Computed properties of Sr4AlIn3 (Pm)

Sr4AlIn3 was built from SrAl (R-3m) by replacing 75% of the Al by In in an ordered pattern.

The geometry is from r2SCAN (our DFT code, 500 eV cutoff) under symmetry constraints. Values from PBEsol (our DFT code) and the machine-learned potential PET-OMat-S follow a separate relaxation.

Computing times, on virtual CPUs of a shared AMD EPYC server
Method | k-points | One run
r2SCAN (our DFT code) | 9×5×5 | 2.1 min on 1 CPU
r2SCAN (VASP) | 9×5×5 | not given
PBEsol (our DFT code) | 9×5×5 | 76 s on 1 CPU
PET-OMat-S | n/a | under 1 s on 1 CPU
One run is the wall time to compute the 8-atom cell from scratch, at fixed geometry with those k-points, plus any analysis of its bands, orbitals and charges, which differs between methods.

The cell's proportions changed by 38% as it relaxed. The density of states is a broadened average over interpolated bands, and can be 20% or more from the value at the Fermi level itself.

{"space_group": "Pm (No. 6)", "abc_angstrom": [7.36, 4.962, 8.619], "angles": [90, 113.04, 90], "sites": [["In", "1a", 0.9202, 0, 0.3046], ["Al", "1b", 0.951, 0.5, 0.8189], ["In", "1a", 0.0623, 0, 0.6934], ["In", "1b", 0.0604, 0.5, 0.1804], ["Sr", "1a", 0.3049, 0, 0.1024], ["Sr", "1b", 0.2872, 0.5, 0.5943], ["Sr", "1a", 0.7079, 0, 0.8919], ["Sr", "1b", 0.7061, 0.5, 0.4139]]}

Formation energy (eV/atom): r2SCAN gives −0.362, PBEsol gives −0.276, PET-OMat-S gives −0.257
Volume per atom (Å³): r2SCAN gives 36.21, PBEsol gives 34.63, PET-OMat-S gives 36.47
Bulk modulus (GPa): PET-OMat-S gives 20
Density of states within 0.4 eV of E_F (states/eV per atom): r2SCAN gives 0.43, PBEsol gives 0.58

It has no band gap in r2SCAN. r2SCAN+D4 in our DFT code has no result, as its dispersion term jumps near this geometry.

At 0 K, PBEsol finds no imaginary vibration at the zone centre, though PET-OMat-S finds a vibration that is very soft or unstable.